Relaxed structures: Ti3Ag

Films of Ti3Ag with (111) faces were cut to different thicknesses. Each has the bulk's composition, and bare surfaces. The in-plane lattice was held at the bulk's, and all atoms relaxed.

The (111) surface of Ti3Ag (Pm-3m), 4.7 Å film, relaxed in PBEsol:
8
Lattice="5.7087 0 0 -2.8544 4.9439 0 0 0 15.3306" pbc="T T F"
Ag 2.854 1.648 6.487
Ti 0 1.615 6.583
Ti -1.456 4.136 6.583
Ti 1.456 4.136 6.583
Ti 1.399 0.807 8.747
Ti 4.31 0.807 8.747
Ti 2.854 3.329 8.747
Ag 0 3.296 8.844

The (111) surface of Ti3Ag (Pm-3m), 7.0 Å film, relaxed in PBEsol:
12
Lattice="5.7087 0 0 -2.8544 4.9439 0 0 0 17.6612" pbc="T T F"
Ag 2.854 1.648 6.517
Ti 0 1.659 6.548
Ti -1.418 4.114 6.548
Ti 1.418 4.114 6.548
Ti 1.427 0.824 8.831
Ti 4.282 0.824 8.831
Ag 0 3.296 8.831
Ti 2.854 3.296 8.831
Ag 0 0 11.144
Ti -1.418 2.477 11.113
Ti 1.418 2.477 11.113
Ti 0 4.933 11.113

The (111) surface of Ti3Ag (Pm-3m), 9.3 Å film, relaxed in PBEsol:
16
Lattice="5.7087 0 0 -2.8544 4.9439 0 0 0 19.9917" pbc="T T F"
Ag 2.854 1.648 6.492
Ti 0 1.666 6.568
Ti -1.411 4.111 6.568
Ti 1.411 4.111 6.568
Ti 1.423 0.821 8.8
Ti 4.286 0.821 8.8
Ti 2.854 3.301 8.8
Ag 0 3.296 8.874
Ag 0 0 11.118
Ti -1.423 2.475 11.192
Ti 1.423 2.475 11.192
Ti 0 4.939 11.192
Ti 0 1.63 13.424
Ti -1.443 4.129 13.424
Ti 1.443 4.129 13.424
Ag 2.854 1.648 13.5

The (111) surface of Ti3Ag (Pm-3m), 11.7 Å film, relaxed in PBEsol:
20
Lattice="5.7087 0 0 -2.8544 4.9439 0 0 0 22.3223" pbc="T T F"
Ag 2.854 1.648 6.501
Ti 0 1.664 6.569
Ti -1.413 4.112 6.569
Ti 1.413 4.112 6.569
Ti 1.421 0.82 8.809
Ti 4.288 0.82 8.809
Ti 2.854 3.303 8.809
Ag 0 3.296 8.864
Ag 0 0 11.161
Ti 2.854 0 11.161
Ti -1.427 2.472 11.161
Ti 1.427 2.472 11.161
Ti 0 1.641 13.513
Ag 2.854 1.648 13.459
Ti -1.433 4.123 13.513
Ti 1.433 4.123 13.513
Ti 1.441 0.832 15.754
Ti 4.267 0.832 15.754
Ag 0 3.296 15.821
Ti 2.854 3.279 15.754
